Relaxed structures: MnZnPI

In MnZnPI, every Zn atom was replaced by Co or Ni. Each began in the structure of MnZnPI, and the atoms and the lattice relaxed within its symmetry.

MnNiPI (P3m1), held on the lattice of MnZnPI, spin-polarized, relaxed in PBE (VASP):
{"group": "P3m1", "cell": {"a": 3.876, "c": 7.231}, "sites": [["I", "1c", "2/3", "1/3", 0.1918], ["Mn", "1b", "1/3", "2/3", 0.9568], ["Ni", "1b", "1/3", "2/3", 0.6362], ["P", "1a", 0, 0, 0.7152]]}
